Orthorhombic La3CoO6 from first principles

The starting structure is that of Ho3GaO6 (Cmc21), with Ga replaced by Co, and Ho replaced by La.

VASP relaxed the atoms and the lattice in PBE+U, with PBE PAW potentials (O, Co, La), a 520 eV cutoff, Gaussian smearing of 0.05 eV, U = 3.32 eV on Co d and 3×3×4 k-points along the computed cell's own vectors. r2SCAN was run once at that geometry, with no U, from the same starting spins. The spins are collinear and spin–orbit coupling is left out, so no moment has an orbital part. An atom's moment is the part within a sphere round it, so the atoms' moments needn't add up to the cell's. In a test, such moments on V to Ni lay typically 0.2 to 0.4 μB from measured ordered moments. In a test, a search of spin orders like the one below ended with antiparallel spins for three in four known antiferromagnets, and with parallel ones for seven in eight ferromagnets.

Computing times, on virtual CPUs of a shared server
Method | k-points | Work | Runs | Total CPU time
PBE+U (VASP) | 3×3×4 | 1 cell of 20 atoms, relaxed | 8 | 4.5 h
r2SCAN (VASP) | 3×3×4 | 1 cell of 20 atoms, fixed geometry | 1 | 76 min
A total includes any relaxation, mostly from another method's geometry, and further runs for band edges, spin states, other properties or references, whose cells and meshes can differ.

The PBE+U formation energy is against the pure elements, each relaxed by the same method but with no U on Co. It includes the fitted corrections of Wang et al. (2021) that the Materials Project uses: −0.687 eV for each O and −1.638 eV for each Co. In a test on known compounds, such values lay typically 0.05 eV per atom from measured enthalpies, and over 0.18 in one case of ten. It doesn't show whether the crystal is stable against other compounds.

Net spin moment of the 20-atom cell: PBE+U gives 8.00 μB, r2SCAN gives 8.00 μB
Formation energy: PBE+U gives −3.262 eV/atom
Volume: PBE+U gives 16.00 Å³ per atom

In PBE+U the state given has parallel spins, and a gap at the computed k-points. Its spins started with sizes of 4 μB on Co. The crystal was first relaxed from a start with parallel spins, and one other pattern of signs was then tried at that geometry. The first state is the one given. The other had antiparallel spins that cancel, and lay 2 meV per atom of Co above it. So small a difference leaves the true order open. The relaxation kept the symmetry of the atoms and their starting spins. Any distortions of under 0.02 Å were then averaged out.

The crystal is orthorhombic, Cmc21 (No. 36), with a = 9.461 Å, b = 11.870 Å, c = 5.698 Å. These and the sites are of the conventional cell, and the computed one has 20 atoms.

Element | Site | Position | Spin moment in PBE+U (μB) | Spin moment in r2SCAN (μB)
O | 4a | 0, 0.2140, 0.6888 | 0.20 | 0.22
O | 4a | 0, 0.0497, 0.1555 | 0.26 | 0.30
O | 8b | 0.3406, 0.0121, 0.2039 | 0.01 | 0.01
O | 8b | 0.1515, 0.2607, 0.1780 | 0.15 | 0.17
Co | 4a | 0, 0.1867, 0.0064 | 2.96 | 2.91
La | 4a | 0, 0.3951, 0.4293 | 0.01 | 0.00
La | 8b | 0.1978, 0.1107, 0.4700 | 0.02 | 0.01